Relaxed structures: Y2C

Shear strain was applied to Y2C between [0001] and [11-20]. The strain is the decrease of the right angle between them, in hundredths of a radian. Only the atoms relaxed in the strained cells.

Y2C (R-3m), relaxed in r2SCAN (VASP):
{"group": "R-3m", "cell": {"a": 3.62, "c": 18.363}, "sites": [["C", "3a", 0, 0, 0], ["Y", "6c", 0, 0, 0.2599]]}

Y2C (R-3m), relaxed in BEEF-vdW (VASP):
{"group": "R-3m", "cell": {"a": 3.609, "c": 18.276}, "sites": [["C", "3a", 0, 0, 0], ["Y", "6c", 0, 0, 0.2594]]}

Y2C (R-3m), relaxed in AM05 (SIESTA):
{"group": "R-3m", "cell": {"a": 3.567, "c": 18.276}, "sites": [["C", "3a", 0, 0, 0], ["Y", "6c", 0, 0, 0.2599]]}

Y2C (R-3m), +1.8% shear strain between [0001] and [11-20], relaxed in r2SCAN (VASP):
{"group": "P-1", "cell": {"a": 3.62, "b": 3.62, "c": 6.437, "alpha": 89.51, "beta": 74.18, "gamma": 60.0}, "sites": [["C", "1a", 0, 0, 0], ["Y", "2i", 0.4744, 0.2657, 0.7798]]}

Y2C (R-3m), +1.8% shear strain between [0001] and [11-20], relaxed in PBEsol (VASP):
{"group": "P-1", "cell": {"a": 3.561, "b": 3.561, "c": 6.393, "alpha": 89.51, "beta": 74.34, "gamma": 60.0}, "sites": [["C", "1a", 0, 0, 0], ["Y", "2i", 0.4738, 0.2661, 0.7804]]}

Y2C (R-3m), +1.8% shear strain between [0001] and [11-20], relaxed in BEEF-vdW (VASP):
{"group": "P-1", "cell": {"a": 3.609, "b": 3.609, "c": 6.408, "alpha": 89.51, "beta": 74.15, "gamma": 60.0}, "sites": [["C", "1a", 0, 0, 0], ["Y", "2i", 0.4755, 0.2651, 0.7783]]}

Y2C (R-3m), +1.8% shear strain between [0001] and [11-20], relaxed in AM05 (SIESTA):
{"group": "P-1", "cell": {"a": 3.567, "b": 3.567, "c": 6.401, "alpha": 89.51, "beta": 74.33, "gamma": 60.0}, "sites": [["C", "1a", 0, 0, 0], ["Y", "2i", 0.4742, 0.2659, 0.7799]]}

Y2C (R-3m), +3.6% shear strain between [0001] and [11-20], relaxed in r2SCAN (VASP):
{"group": "P-1", "cell": {"a": 3.62, "b": 3.62, "c": 6.407, "alpha": 89.02, "beta": 74.61, "gamma": 60.01}, "sites": [["C", "1a", 0, 0, 0], ["Y", "2i", 0.4686, 0.2715, 0.7798]]}

Y2C (R-3m), +3.6% shear strain between [0001] and [11-20], relaxed in PBEsol (VASP):
{"group": "P-1", "cell": {"a": 3.561, "b": 3.561, "c": 6.363, "alpha": 89.02, "beta": 74.77, "gamma": 60.01}, "sites": [["C", "1a", 0, 0, 0], ["Y", "2i", 0.4678, 0.272, 0.7804]]}

Y2C (R-3m), +3.6% shear strain between [0001] and [11-20], relaxed in BEEF-vdW (VASP):
{"group": "P-1", "cell": {"a": 3.61, "b": 3.61, "c": 6.378, "alpha": 89.02, "beta": 74.59, "gamma": 60.01}, "sites": [["C", "1a", 0, 0, 0], ["Y", "2i", 0.4697, 0.2708, 0.7783]]}

Y2C (R-3m), +3.6% shear strain between [0001] and [11-20], relaxed in AM05 (SIESTA):
{"group": "P-1", "cell": {"a": 3.567, "b": 3.567, "c": 6.371, "alpha": 89.02, "beta": 74.77, "gamma": 60.01}, "sites": [["C", "1a", 0, 0, 0], ["Y", "2i", 0.4682, 0.2718, 0.7799]]}

Y2C (R-3m), +5.4% shear strain between [0001] and [11-20], relaxed in r2SCAN (VASP):
{"group": "P-1", "cell": {"a": 3.621, "b": 3.621, "c": 6.377, "alpha": 88.52, "beta": 75.05, "gamma": 60.02}, "sites": [["C", "1a", 0, 0, 0], ["Y", "2i", 0.4626, 0.2775, 0.7798]]}

Y2C (R-3m), +5.4% shear strain between [0001] and [11-20], relaxed in PBEsol (VASP):
{"group": "P-1", "cell": {"a": 3.562, "b": 3.562, "c": 6.334, "alpha": 88.52, "beta": 75.21, "gamma": 60.02}, "sites": [["C", "1a", 0, 0, 0], ["Y", "2i", 0.4617, 0.278, 0.7804]]}

Y2C (R-3m), +5.4% shear strain between [0001] and [11-20], relaxed in BEEF-vdW (VASP):
{"group": "P-1", "cell": {"a": 3.61, "b": 3.61, "c": 6.348, "alpha": 88.52, "beta": 75.02, "gamma": 60.02}, "sites": [["C", "1a", 0, 0, 0], ["Y", "2i", 0.4637, 0.2767, 0.7783]]}

Y2C (R-3m), +5.4% shear strain between [0001] and [11-20], relaxed in AM05 (SIESTA):
{"group": "P-1", "cell": {"a": 3.567, "b": 3.567, "c": 6.341, "alpha": 88.52, "beta": 75.2, "gamma": 60.02}, "sites": [["C", "1a", 0, 0, 0], ["Y", "2i", 0.4621, 0.2777, 0.7798]]}
